Relaxed structures: Ni12In2AlGa

In Ni12In2AlGa, every Ni atom was replaced by Pd or Pt. Each began in the structure of Ni12In2AlGa, and the atoms and the lattice relaxed within its symmetry.

Pd12In2AlGa (I4/mmm), held on the lattice of Ni12In2AlGa, relaxed in PBEsol (VASP):
{"group": "I4/mmm", "cell": {"a": 5.121, "c": 14.301}, "sites": [["Al", "2b", 0, 0, 0.5], ["Ga", "2a", 0, 0, 0], ["In", "4e", 0, 0, 0.2502], ["Pd", "4c", 0, 0.5, 0], ["Pd", "4d", 0, 0.5, 0.25], ["Pd", "16m", 0.2496, 0.2496, 0.3797]]}
